Relaxed structures: Co3Al2

Biaxial strain was applied to Co3Al2 in the (001) plane. Positive strain is tensile. The atoms and the rest of the lattice relaxed, so that the only stress is the imposed one.

Co3Al2 (P4/mmm), spin-polarized, relaxed in PBEsol (VASP):
{"group": "P4/mmm", "cell": {"a": 2.8, "c": 14.183}, "sites": [["Al", "2h", 0.5, 0.5, 0.1006], ["Al", "2h", 0.5, 0.5, 0.3019], ["Co", "1a", 0, 0, 0], ["Co", "1d", 0.5, 0.5, 0.5], ["Co", "2g", 0, 0, 0.2007], ["Co", "2g", 0, 0, 0.4034]]}

Co3Al2 (P4/mmm), +0.5% biaxial strain in the (001) plane, spin-polarized, relaxed in PBEsol (VASP):
{"group": "P4/mmm", "cell": {"a": 2.814, "c": 14.087}, "sites": [["Al", "2h", 0.5, 0.5, 0.1007], ["Al", "2h", 0.5, 0.5, 0.3024], ["Co", "1a", 0, 0, 0], ["Co", "1d", 0.5, 0.5, 0.5], ["Co", "2g", 0, 0, 0.2011], ["Co", "2g", 0, 0, 0.4036]]}

Co3Al2 (P4/mmm), +1% biaxial strain in the (001) plane, spin-polarized, relaxed in PBEsol (VASP):
{"group": "P4/mmm", "cell": {"a": 2.828, "c": 13.99}, "sites": [["Al", "2h", 0.5, 0.5, 0.1009], ["Al", "2h", 0.5, 0.5, 0.3028], ["Co", "1a", 0, 0, 0], ["Co", "1d", 0.5, 0.5, 0.5], ["Co", "2g", 0, 0, 0.2014], ["Co", "2g", 0, 0, 0.4039]]}

Co3Al2 (P4/mmm), +1.5% biaxial strain in the (001) plane, spin-polarized, relaxed in PBEsol (VASP):
{"group": "P4/mmm", "cell": {"a": 2.842, "c": 13.913}, "sites": [["Al", "2h", 0.5, 0.5, 0.1011], ["Al", "2h", 0.5, 0.5, 0.3032], ["Co", "1a", 0, 0, 0], ["Co", "1d", 0.5, 0.5, 0.5], ["Co", "2g", 0, 0, 0.2016], ["Co", "2g", 0, 0, 0.4043]]}

Co3Al2 (P4/mmm), +1.5% biaxial strain in the (001) plane, other dimensions held, spin-polarized, relaxed in PBEsol (VASP):
{"group": "P4/mmm", "cell": {"a": 2.842, "c": 14.183}, "sites": [["Al", "2h", 0.5, 0.5, 0.1008], ["Al", "2h", 0.5, 0.5, 0.3026], ["Co", "1a", 0, 0, 0], ["Co", "1d", 0.5, 0.5, 0.5], ["Co", "2g", 0, 0, 0.2012], ["Co", "2g", 0, 0, 0.4042]]}
